Computed properties of Hf4VC5 (I4/mmm)

Hf4VC5 was modelled from Hf4NbC5 (I4/mmm; itself made from HfC by substitution) by replacing Nb by V.

Method
Structure relaxed by PBEsol in the program VASP. Relaxed separately: the machine-learned potential MACE-MPA-0.

Computing times, on virtual CPUs of a shared server
Method | k-points | One run
PBEsol (VASP) | 10×10×10 | 3.9 min on 4 CPUs
MACE-MPA-0 | n/a | under 1 s on 1 CPU
One run is the wall time to compute the 10-atom cell from scratch, at fixed geometry with those k-points, plus any analysis of its bands, orbitals and charges, which differs between methods.

The density of states is a broadened average over interpolated bands, and can be 20% or more from the value at the Fermi level itself. The formation energy's elemental references include diamond-cubic C.

Structure
The crystal is tetragonal (I4/mmm). Its primitive cell in extended XYZ format, in Å:
10
Lattice="0 -3.2104 0 -3.2104 0 0 1.6052 -1.6052 -11.2421" pbc="T T T"
C 0 -3.21 -9.127
C 0 0 0
C -1.605 -1.605 -2.115
C 0 -3.21 -4.473
C -1.605 -1.605 -6.769
V -1.605 -1.605 0
Hf 0 -3.21 -6.778
Hf -1.605 -1.605 -9.074
Hf 0 -3.21 -2.168
Hf -1.605 -1.605 -4.464

Properties
Property | Method and value
Formation energy (eV/atom) | PBEsol gives −0.842, MACE-MPA-0 gives −0.822
Volume per atom (Å³) | PBEsol gives 11.59, MACE-MPA-0 gives 11.97
Bulk modulus (GPa) | MACE-MPA-0 gives 267
Density of states at E_F (states/eV per atom) | PBEsol gives 0.28

It has no band gap in PBEsol, and the states at the Fermi level are mainly V d, C p and Hf d.

Stability
At 0 K, MACE-MPA-0 finds it unstable, with imaginary vibration at the zone centre (down to 90i cm⁻¹).